Relaxed structures: IrO2

In IrO2, one O atom in 16 was replaced by N, F or Cl. All runs used one cell of 24 atoms, in which the atoms and the lattice relaxed.

N substituting for O in IrO2 (P42/mnm), 1 in 16, relaxed in PBEsol (VASP):
{"group": "Imm2", "cell": {"a": 6.351, "b": 12.646, "c": 6.343}, "sites": [["Ir", "2a", 0, 0, 0.9875], ["Ir", "2b", 0, 0.5, 0], ["Ir", "4d", 0, 0.1223, 0.5052], ["Ir", "4d", 0, 0.2504, 0.0009], ["Ir", "4d", 0, 0.3746, 0.5009], ["N", "2a", 0, 0, 0.6895], ["O", "2a", 0, 0, 0.3077], ["O", "2b", 0, 0.5, 0.3091], ["O", "2b", 0, 0.5, 0.6921], ["O", "4d", 0, 0.2492, 0.6927], ["O", "4d", 0, 0.2509, 0.3091], ["O", "8e", 0.1907, 0.3753, 0.9995], ["O", "8e", 0.1912, 0.1256, 0.9995]]}

F substituting for O in IrO2 (P42/mnm), 1 in 16, relaxed in PBEsol (VASP):
{"group": "Imm2", "cell": {"a": 6.342, "b": 12.694, "c": 6.395}, "sites": [["F", "2a", 0, 0, 0.6968], ["Ir", "2a", 0, 0, 0.0177], ["Ir", "2b", 0, 0.5, 0.9983], ["Ir", "4d", 0, 0.1291, 0.4947], ["Ir", "4d", 0, 0.2495, 0.9977], ["Ir", "4d", 0, 0.376, 0.4992], ["O", "2a", 0, 0, 0.3159], ["O", "2b", 0, 0.5, 0.3065], ["O", "2b", 0, 0.5, 0.6904], ["O", "4d", 0, 0.2515, 0.6893], ["O", "4d", 0, 0.2515, 0.3061], ["O", "8e", 0.1909, 0.3742, 0.9987], ["O", "8e", 0.191, 0.1242, 0.0014]]}

Cl substituting for O in IrO2 (P42/mnm), 1 in 16, relaxed in PBEsol (VASP):
24
Lattice="-4.4364 4.5422 0 -4.5508 -4.66 0 4.4936 0.0589 6.3794" pbc="T T T"
O -3.664 -0.914 1.611
O -5.441 0.715 1.619
O -0.854 0.893 1.596
Ir -2.24 2.274 1.568
O -3.511 3.775 1.601
Ir -2.331 -2.358 1.684
O -3.194 1.399 3.112
O -1.411 -1.477 3.216
Ir -4.529 -0.071 3.184
Ir -0.036 -0.012 3.191
O -1.354 3.124 3.159
O -3.251 -3.202 3.263
Ir -2.274 2.243 4.691
O -0.912 -3.708 4.779
Ir -2.297 -2.327 4.807
O 0.829 -0.855 4.764
O -3.568 -0.826 4.774
O -0.947 0.774 4.756
Ir 0.046 -4.445 6.377
O 1.322 -3.021 6.377
O -1.4 -1.458 6.377
Ir -0.032 -0.022 6.377
O 1.388 1.415 6.377
Cl -1.042 2.956 6.377
